PdBiSn (R3m)

PdBiSn was derived from AgInSb (R3m; itself made from In by substitution) by replacing Sb by Sn, then replacing Ag by Pd, then replacing In by Bi.

Structure relaxed by r2SCAN in the program VASP. Relaxed separately: PBEsol (GPAW) and the machine-learned potential PET-OMat-S.

Computing times, on virtual CPUs of a shared Intel Xeon server
Method | k-points | One run
r2SCAN (VASP) | 13×13×13 | not given
r2SCAN (GPAW) | 13×13×13 | 10 min on 8 CPUs
PBEsol (GPAW) | 13×13×13 | 2.1 min on 8 CPUs
MS-PBEl (VASP) | 13×13×13 | not given
revTPSS (VASP) | 13×13×13 | not given
PET-OMat-S | n/a | under 1 s on 1 CPU
PBEsol+DMFT (w2dynamics) | 12×12×12 | not given
One run is the wall time to compute the 3-atom cell from scratch, at fixed geometry with those k-points, plus any analysis of its bands, orbitals and charges, which differs between methods. DMFT's k-points and times are for primitive cells, which can have fewer atoms, and one run covers its bands and all the iterations of its loop.

A machine-learned potential finds that this structure, once disturbed, distorts and gains at least 45 meV per atom. The Fermi velocity is from interpolated bands, which at times puts it 10 to 20% too low. The density of states is a broadened average over interpolated bands, and can be 20% or more from the value at the Fermi level itself.

The crystal is trigonal (R3m). Its primitive cell in extended XYZ format, in Å:
3
Lattice="1.8112 3.1371 0 -1.8112 3.1371 0 0 -2.0914 6.4979" pbc="T T T"
Pd 0 0 4.268
Bi 0 4.183 6.209
Sn 0 4.183 2.518

Formation energy (eV/atom): r2SCAN gives −0.080, PBEsol gives −0.173, PET-OMat-S gives −0.155
Volume per atom (Å³): r2SCAN gives 24.61, PBEsol gives 23.59, PET-OMat-S gives 24.98
Density of states at E_F (states/eV per atom): r2SCAN gives 0.46, PBEsol gives 0.46
Mean Fermi velocity (10⁵ m/s): r2SCAN gives 8.3, PBEsol gives 8.1

It has no band gap in r2SCAN. Dynamical mean-field theory (PBEsol+DMFT in w2dynamics; U = 5.1 eV and J = 0.7 eV on Pd d) describes the paramagnet at 600 K. Such results depend on U and J. The paramagnet is a Fermi liquid. It has a mass enhancement of 1.0 and no large unscreened d moment.

At 0 K, PET-OMat-S finds almost no stiffness against one strain.